Relaxed structures: CuNbO3

Films of CuNbO3 with (100) faces were cut to different thicknesses. Each has the bulk's composition, and bare surfaces. The in-plane lattice was held at the bulk's, and all atoms relaxed.

CuNbO3 (C2/m), relaxed in AM05 (SIESTA):
{"group": "C2/m", "cell": {"a": 5.396, "b": 9.514, "c": 6.3, "beta": 109.61}, "sites": [["Cu", "4h", 0, 0.292, 0.5], ["Nb", "4g", 0, 0.1563, 0], ["O", "4i", 0.0278, 0, 0.8118], ["O", "8j", 0.14, 0.2917, 0.8077]]}

The (100) surface of CuNbO3 (C2/m), 5.1 Å film, relaxed in PBE (GPAW):
20
Lattice="9.5855 0 0 0 6.4333 0 0 0 16.9785" pbc="T T F"
O 2.457 0.603 6.443
O 7.129 0.603 6.443
O 4.793 5.115 6.554
Cu 2.422 2.331 7.074
Cu 7.163 2.331 7.074
Nb 3.308 5.883 7.528
Nb 6.278 5.883 7.528
O 2.4 4.11 7.611
O 7.185 4.11 7.611
O 4.793 0.313 8.436
O 0 3.242 8.542
O 2.393 5.878 9.367
O 7.193 5.878 9.367
Nb 1.485 4.105 9.45
Nb 8.1 4.105 9.45
Cu 2.371 1.224 9.905
Cu 7.215 1.224 9.905
O 0 4.873 10.424
O 2.336 2.951 10.535
O 7.249 2.951 10.535

The (100) surface of CuNbO3 (C2/m), 5.1 Å film, relaxed in AM05 (SIESTA):
20
Lattice="9.5161 0 0 0 6.2997 0 0 0 16.9785" pbc="T T F"
O 2.408 0.59 6.395
O 7.108 0.59 6.395
O 4.758 4.936 6.601
Cu 2.368 2.251 7.115
Cu 7.148 2.251 7.115
Nb 3.278 5.771 7.525
Nb 6.238 5.771 7.525
O 2.326 4.017 7.608
O 7.19 4.017 7.608
O 4.758 0.412 8.366
O 0 3.069 8.612
O 2.432 5.764 9.371
O 7.084 5.764 9.371
Nb 1.48 4.01 9.454
Nb 8.036 4.01 9.454
Cu 2.39 1.23 9.863
Cu 7.126 1.23 9.863
O 0 4.845 10.377
O 2.35 2.891 10.584
O 7.166 2.891 10.584

The (100) surface of CuNbO3 (C2/m), 7.6 Å film, relaxed in PBE (GPAW):
30
Lattice="9.5855 0 0 0 6.4333 0 0 0 19.5166" pbc="T T F"
O 4.793 5.078 6.121
O 2.424 0.525 6.384
O 7.161 0.525 6.384
Cu 2.427 2.249 7.075
Cu 7.158 2.249 7.075
Nb 3.315 5.643 7.24
Nb 6.27 5.643 7.24
O 2.459 3.991 7.742
O 7.127 3.991 7.742
O 4.793 6.277 8.312
O 0 3.795 8.773
O 2.286 6.065 9.056
O 7.3 6.065 9.056
Cu 2.388 1.298 9.758
Cu 7.198 1.298 9.758
Nb 1.487 4.514 9.758
Nb 8.098 4.514 9.758
O 2.286 2.964 10.46
O 7.3 2.964 10.46
O 0 5.233 10.743
O 4.793 2.752 11.204
O 2.459 5.037 11.775
O 7.127 5.037 11.775
Nb 3.315 3.386 12.276
Nb 6.27 3.386 12.276
Cu 2.427 0.347 12.441
Cu 7.158 0.347 12.441
O 2.424 2.07 13.132
O 7.161 2.07 13.132
O 4.793 3.951 13.396

The (100) surface of CuNbO3 (C2/m), 7.6 Å film, relaxed in AM05 (SIESTA):
30
Lattice="9.5161 0 0 0 6.2997 0 0 0 19.5166" pbc="T T F"
O 4.758 4.883 6.137
O 2.38 0.5 6.32
O 7.136 0.5 6.32
Cu 2.391 2.163 7.093
Cu 7.125 2.163 7.093
Nb 3.282 5.509 7.225
Nb 6.234 5.509 7.225
O 2.415 3.868 7.794
O 7.101 3.868 7.794
O 4.758 6.213 8.26
O 0 3.605 8.844
O 2.289 5.963 9.009
O 7.227 5.963 9.009
Cu 2.461 1.271 9.758
Cu 7.055 1.271 9.758
Nb 1.487 4.421 9.758
Nb 8.029 4.421 9.758
O 2.289 2.878 10.508
O 7.227 2.878 10.508
O 0 5.236 10.672
O 4.758 2.629 11.256
O 2.415 4.973 11.723
O 7.101 4.973 11.723
Nb 3.282 3.332 12.291
Nb 6.234 3.332 12.291
Cu 2.391 0.378 12.424
Cu 7.125 0.378 12.424
O 2.38 2.041 13.197
O 7.136 2.041 13.197
O 4.758 3.958 13.38

The (100) surface of CuNbO3 (C2/m), 10.2 Å film, relaxed in PBE (GPAW):
40
Lattice="9.5855 0 0 0 6.4333 0 0 0 22.0547" pbc="T T F"
O 2.44 0.711 6.389
O 7.145 0.711 6.389
O 4.793 5.011 6.59
Cu 2.291 2.422 7.134
Cu 7.295 2.422 7.134
Nb 3.293 5.945 7.426
Nb 6.293 5.945 7.426
O 2.173 4.203 7.745
O 7.412 4.203 7.745
O 4.793 0.529 8.119
O 2.616 6.062 9.269
O 6.969 6.062 9.269
O 0 3.156 9.523
Nb 1.523 4.374 9.645
Nb 8.062 4.374 9.645
Cu 2.74 1.391 9.828
Cu 6.845 1.391 9.828
O 0 5.582 9.796
O 2.866 3.131 10.435
O 6.72 3.131 10.435
O 1.927 4.938 11.62
O 7.658 4.938 11.62
Cu 2.053 0.244 12.227
Cu 7.533 0.244 12.227
O 4.793 2.487 12.259
Nb 3.269 3.695 12.409
Nb 6.316 3.695 12.409
O 4.793 4.913 12.532
O 2.176 2.007 12.786
O 7.409 2.007 12.786
O 0 1.106 13.936
O 2.62 3.866 14.31
O 6.966 3.866 14.31
Nb 1.5 2.124 14.628
Nb 8.085 2.124 14.628
Cu 2.502 5.647 14.921
Cu 7.083 5.647 14.921
O 0 3.058 15.465
O 2.353 0.925 15.666
O 7.233 0.925 15.666

The (100) surface of CuNbO3 (C2/m), 10.2 Å film, relaxed in AM05 (SIESTA):
40
Lattice="9.5161 0 0 0 6.2997 0 0 0 22.0547" pbc="T T F"
O 2.377 0.687 6.388
O 7.14 0.687 6.388
O 4.758 4.861 6.636
Cu 2.255 2.337 7.188
Cu 7.261 2.337 7.188
Nb 3.266 5.816 7.452
Nb 6.25 5.816 7.452
O 2.135 4.101 7.757
O 7.381 4.101 7.757
O 4.758 0.587 8.091
O 2.653 5.918 9.314
O 6.863 5.918 9.314
O 0 3.023 9.574
Nb 1.509 4.256 9.655
Nb 8.007 4.256 9.655
Cu 2.778 1.363 9.834
Cu 6.738 1.363 9.834
O 0 5.483 9.753
O 2.91 3.076 10.435
O 6.606 3.076 10.435
O 1.848 4.825 11.619
O 7.668 4.825 11.619
Cu 1.98 0.238 12.221
Cu 7.536 0.238 12.221
O 4.758 2.419 12.301
Nb 3.249 3.646 12.4
Nb 6.267 3.646 12.4
O 4.758 4.879 12.48
O 2.105 1.983 12.741
O 7.411 1.983 12.741
O 0 1.015 13.964
O 2.623 3.801 14.298
O 6.893 3.801 14.298
Nb 1.492 2.085 14.603
Nb 8.024 2.085 14.603
Cu 2.503 5.565 14.866
Cu 7.013 5.565 14.866
O 0 3.041 15.418
O 2.382 0.915 15.666
O 7.135 0.915 15.666
